Relaxed structures: SnGe

The crystal structure of SnGe was changed from F222 to wurtzite or NiAs type. The composition was held, and the atoms and the lattice relaxed within each structure's symmetry.

SnGe (F222), unstable to distortion according to a learned potential, relaxed in r2SCAN (our DFT code):
{"group": "F222", "cell": {"a": 3.061, "b": 7.704, "c": 23.604}, "sites": [["Ge", "4d", 0.25, 0.25, 0.75], ["Ge", "8g", 0, 0, 0.3223], ["Sn", "4a", 0, 0, 0], ["Sn", "8h", 0.25, 0.25, 0.0946]]}

SnGe (F222), unstable to distortion according to a learned potential, relaxed in PBE (our DFT code):
{"group": "F222", "cell": {"a": 3.086, "b": 7.772, "c": 23.94}, "sites": [["Ge", "4a", 0, 0, 0], ["Ge", "8h", 0.25, 0.25, 0.5715], ["Sn", "4c", 0.25, 0.25, 0.25], ["Sn", "8g", 0, 0, 0.3453]]}

SnGe (P63/mmc), relaxed in r2SCAN (our DFT code):
{"group": "P6_3/mmc", "cell": {"a": 4.059, "c": 6.799}, "sites": [["Ge", "2c", "1/3", "2/3", 0.25], ["Sn", "2a", 0, 0, 0]]}

SnGe (P63/mmc), relaxed in PBEsol (VASP) (doubtful: it relaxed to a cell whose proportions differ from the given one's by over 8%):
{"group": "P6_3/mmc", "cell": {"a": 3.884, "c": 7.227}, "sites": [["Ge", "2c", "1/3", "2/3", 0.25], ["Sn", "2a", 0, 0, 0]]}
